Crystal record: BiTaS4 (Cmmm)

This crystal was modelled from BiVO4 (Cmmm; itself made from GeO2 by substitution) by replacing V by Ta, then replacing O by S.

How was it computed?
Structure relaxed by PBE in the program VASP. Relaxed separately: the machine-learned potential MACE-MPA-0.

Computing times, on virtual CPUs of a shared server
Method | k-points | One run
PBE (VASP) | 7×7×10 | 2.2 min on 2 CPUs
MACE-MPA-0 | n/a | under 1 s on 1 CPU
One run is the wall time to compute the 6-atom cell from scratch, at fixed geometry with those k-points, plus any analysis of its bands, orbitals and charges, which differs between methods.

A machine-learned potential finds that this structure, once disturbed, distorts and gains at least 125 meV per atom. The density of states is a broadened average over interpolated bands, and can be 20% or more from the value at the Fermi level itself. The orbitals' densities at the program's own Fermi level add up to more than the PBE density of states. Two such values in three are over 10% too low, and some by half. The formation energy's elemental references include the S8 molecule.

Where are the atoms?
data_BiTaS4
_symmetry_space_group_name_H-M 'Cmmm'
_symmetry_Int_Tables_number 65
_cell_length_a 8.864
_cell_length_b 9.034
_cell_length_c 3.74
_cell_angle_alpha 90
_cell_angle_beta 90
_cell_angle_gamma 90
loop_
_atom_site_label
_atom_site_fract_x
_atom_site_fract_y
_atom_site_fract_z
S1 0.2742 0 0
S2 0 0.1797 0.5
Ta1 0 0 0
Bi1 0 0.5 0.5

What does the calculation predict?
Formation energy (eV/atom): PBE gives −0.491, MACE-MPA-0 gives −0.538
Volume per atom (Å³): PBE gives 24.95, MACE-MPA-0 gives 24.73
Density of states at E_F (states/eV per atom): PBE gives 0.13

It has no band gap in PBE, and the states at the Fermi level are mainly S p and Ta d.

What is known of its stability?
At 0 K, MACE-MPA-0 finds it unstable, with imaginary vibration at the zone centre (down to 61i cm⁻¹).